Trigonal Ba2CoB6O12 from first principles

The starting structure is Crystallography Open Database 7209489.

VASP relaxed the atoms and the lattice in PBE+U, with PBE PAW potentials (B, O, Co, Ba_sv_GW), a 520 eV cutoff, Gaussian smearing of 0.05 eV, U = 3.32 eV on Co d and 4×4×4 k-points along the computed cell's own vectors. r2SCAN was run once at that geometry, with no U, from the same starting spins. The spins are collinear and spin–orbit coupling is left out, so no moment has an orbital part. An atom's moment is the part within a sphere round it, so the atoms' moments needn't add up to the cell's. In a test, such moments on V to Ni lay typically 0.2 to 0.4 μB from measured ordered moments.

Computing times, on virtual CPUs of a shared server
Method | k-points | Work | Runs | Total CPU time
PBE+U (VASP) | 4×4×4 | 1 cell of 21 atoms, relaxed | 2 | 26 min
r2SCAN (VASP) | 4×4×4 | 1 cell of 21 atoms, fixed geometry | 1 | 34 min
A total includes any relaxation, mostly from another method's geometry, and further runs for band edges, spin states, other properties or references, whose cells and meshes can differ.

The PBE+U formation energy is against the pure elements, each relaxed by the same method but with no U on Co. It includes the fitted corrections of Wang et al. (2021) that the Materials Project uses: −0.687 eV for each O and −1.638 eV for each Co. In a test on known compounds, such values lay typically 0.05 eV per atom from measured enthalpies, and over 0.18 in one case of ten. It doesn't show whether the crystal is stable against other compounds.

The crystal is trigonal, R-3 (No. 148, hexagonal axes), with a = 7.128 Å, c = 17.042 Å. These and the sites are of the conventional cell, and the computed one has 21 atoms.

Element | Site | Position | Spin moment in PBE+U (μB) | Spin moment in r2SCAN (μB)
B | 18f | 0.1651, 0.4428, 0.0778 | 0.00 | 0.00
O | 18f | 0.1627, 0.2154, 0.4109 | 0.00 | 0.00
O | 18f | 0.0028, 0.2385, 0.0800 | 0.02 | 0.03
Co | 3a | 0, 0, 0 | 2.76 | 2.74
Ba | 6c | 0, 0, 0.2084 | 0.00 | 0.00

Net spin moment of the 21-atom cell: PBE+U gives 3.00 μB, r2SCAN gives 3.00 μB
Formation energy: PBE+U gives −2.878 eV/atom
Volume: PBE+U gives 11.90 Å³ per atom

In PBE+U the state given has parallel spins, and a gap at the computed k-points. Its spins started with sizes of 4 μB on Co. The crystal was relaxed from a start with parallel spins. No other order was tried, so the true one is left open. The relaxation kept the symmetry of the atoms and their starting spins. Any distortions of under 0.02 Å were then averaged out.

The measured lattice constant a is 7.072 Å (Utzolino et al., 1996; one of 2 reports), while PBE+U gives 7.128 Å. The measured lattice constant c is 16.738 Å (Utzolino et al., 1996; one of 2 reports), while PBE+U gives 17.042 Å.